Relaxed structures: VSeO4

The amount of Cl in VSeO4 was varied, by putting it in place of one O atom (next to 1 Se and 1 V) in cells of 48 and 24 atoms. In each cell the atoms and the lattice relaxed.

VSeO4 (P21/c), spin-polarized, relaxed in PBEsol:
{"group": "P2_1/c", "cell": {"a": 3.935, "b": 9.816, "c": 7.967, "beta": 99.59}, "sites": [["O", "4e", 0.0147, 0.1272, 0.5035], ["O", "4e", 0.126, 0.1142, 0.8965], ["O", "4e", 0.1308, 0.6651, 0.3251], ["O", "4e", 0.4314, 0.5067, 0.8021], ["Se", "4e", 0.1892, 0.7084, 0.5364], ["V", "4e", 0.0216, 0.0043, 0.3045]]}

Cl substituting for O (next to 1 Se and 1 V) in VSeO4 (P21/c), 3.12% Cl, spin-polarized, relaxed in PBEsol:
48
Lattice="-7.5871 -0.063 -0.0388 2.6034 0.0096 8.0756 0.079 9.9204 -0.0146" pbc="T T T"
O -7.392 3.624 0.017
Se -6.83 7.778 0.226
Se -3.015 7.821 0.232
O -0.54 8.813 0.797
O -4.323 8.694 0.881
Cl -5.059 1.705 1.312
O -0.646 1.643 1.448
O -1.843 4.801 1.541
O -5.615 4.874 1.553
V -3.967 4.947 1.573
V -0.193 4.987 1.566
O -2.566 -0.011 2.426
V -0.34 9.911 2.435
O -6.284 9.629 2.501
V -4.139 9.789 2.522
O -3.621 6.517 2.632
O 0.102 6.614 2.565
O -3.752 3.753 3.184
O 0.039 3.811 3.182
Se -1.235 2.844 3.724
Se -5.036 2.861 3.879
O -4.329 8.568 4.036
O -0.722 8.62 3.97
O -4.38 1.186 4.088
O -0.51 1.255 4.063
Se 0.185 7.089 4.205
Se -3.606 6.912 4.301
O -4.922 5.993 4.869
O -1.037 6.096 4.85
O -1.158 3.357 5.44
O -4.84 3.248 5.539
O -2.513 0.075 5.614
V -4.593 9.8 5.616
V -0.791 9.834 5.568
O 1.347 9.89 5.614
V -4.611 4.888 6.509
V -0.793 5.028 6.468
O 0.844 5.039 6.484
O -2.973 5.073 6.466
O -4.192 8.204 6.639
O -0.502 8.262 6.65
O -0.61 1.206 7.082
O -4.426 1.052 7.208
Se -1.868 2.317 7.191
Se 1.941 2.122 7.868
O -1.08 3.703 7.935
O -1.144 6.202 8.046
O 2.585 6.233 8.062

Cl substituting for O (next to 1 Se and 1 V) in VSeO4 (P21/c), 6.25% Cl, spin-polarized, relaxed in PBEsol:
24
Lattice="-3.6893 -0.0543 -0.0575 1.0781 0.0666 -8.2242 -0.1337 -10.0328 0.0605" pbc="T T T"
O 1.011 -3.659 -8.18
Se -1.918 -2.084 -7.997
O 0.49 -1.104 -7.311
Cl -0.364 -8.219 -6.823
O -0.803 -5.086 -6.641
V -2.819 -4.985 -6.637
O -2.592 -3.377 -5.601
O -1.418 -0.2 -5.631
V 0.536 -0.115 -5.594
O -2.684 -6.235 -5.013
Se -0.212 -7.106 -4.216
O -3.231 -8.8 -4.044
O 0.389 -1.339 -4.046
Se -2.406 -2.951 -3.949
O 0.08 -3.879 -3.207
O 0.114 -6.624 -2.53
V -3.339 -0.134 -2.516
O -1.467 -10.006 -2.443
V -3.417 -4.957 -1.599
O -1.734 -4.895 -1.578
O -3.082 -1.718 -1.432
O -3.296 -8.857 -0.955
Se -0.771 -7.602 -0.743
O -3.56 -6.335 -0.084
